Relaxed structures: Ni4GeSi

In Ni4GeSi, every Ni atom was replaced by Co, Pd or Pt. Each began in the structure of Ni4GeSi, and the atoms and the lattice relaxed within its symmetry.

Ni4GeSi (P-6m2), unstable to distortion according to a learned potential, relaxed in r2SCAN (VASP):
{"group": "P-6m2", "cell": {"a": 3.925, "c": 4.988}, "sites": [["Ge", "1c", "1/3", "2/3", 0], ["Ni", "1a", 0, 0, 0], ["Ni", "1d", "1/3", "2/3", 0.5], ["Ni", "2i", "2/3", "1/3", 0.2546], ["Si", "1b", 0, 0, 0.5]]}

Co4GeSi (P-6m2), unstable to distortion according to a learned potential, relaxed in r2SCAN (VASP):
{"group": "P-6m2", "cell": {"a": 3.904, "c": 4.891}, "sites": [["Co", "1a", 0, 0, 0], ["Co", "1d", "1/3", "2/3", 0.5], ["Co", "2i", "2/3", "1/3", 0.2546], ["Ge", "1c", "1/3", "2/3", 0], ["Si", "1b", 0, 0, 0.5]]}

Pd4GeSi (P-6m2), unstable to distortion according to a learned potential, relaxed in r2SCAN (VASP):
{"group": "P-6m2", "cell": {"a": 4.224, "c": 5.648}, "sites": [["Ge", "1c", "1/3", "2/3", 0], ["Pd", "1a", 0, 0, 0], ["Pd", "1d", "1/3", "2/3", 0.5], ["Pd", "2i", "2/3", "1/3", 0.2538], ["Si", "1b", 0, 0, 0.5]]}

Pt4GeSi (P-6m2), unstable to distortion according to a learned potential, relaxed in r2SCAN (VASP):
{"group": "P-6m2", "cell": {"a": 4.107, "c": 6.305}, "sites": [["Ge", "1c", "1/3", "2/3", 0], ["Pt", "1a", 0, 0, 0], ["Pt", "1d", "1/3", "2/3", 0.5], ["Pt", "2i", "2/3", "1/3", 0.2559], ["Si", "1b", 0, 0, 0.5]]}

Pd4GeSi (P-6m2), held on the lattice of Ni4GeSi, relaxed in r2SCAN (VASP):
{"group": "P-6m2", "cell": {"a": 3.925, "c": 4.988}, "sites": [["Ge", "1c", "1/3", "2/3", 0], ["Pd", "1a", 0, 0, 0], ["Pd", "1d", "1/3", "2/3", 0.5], ["Pd", "2i", "2/3", "1/3", 0.252], ["Si", "1b", 0, 0, 0.5]]}

Pd4GeSi (P-6m2), held on the lattice of Ni4GeSi, relaxed in PBEsol (VASP):
{"group": "P-6m2", "cell": {"a": 3.922, "c": 4.969}, "sites": [["Ge", "1c", "1/3", "2/3", 0], ["Pd", "1a", 0, 0, 0], ["Pd", "1d", "1/3", "2/3", 0.5], ["Pd", "2i", "2/3", "1/3", 0.252], ["Si", "1b", 0, 0, 0.5]]}
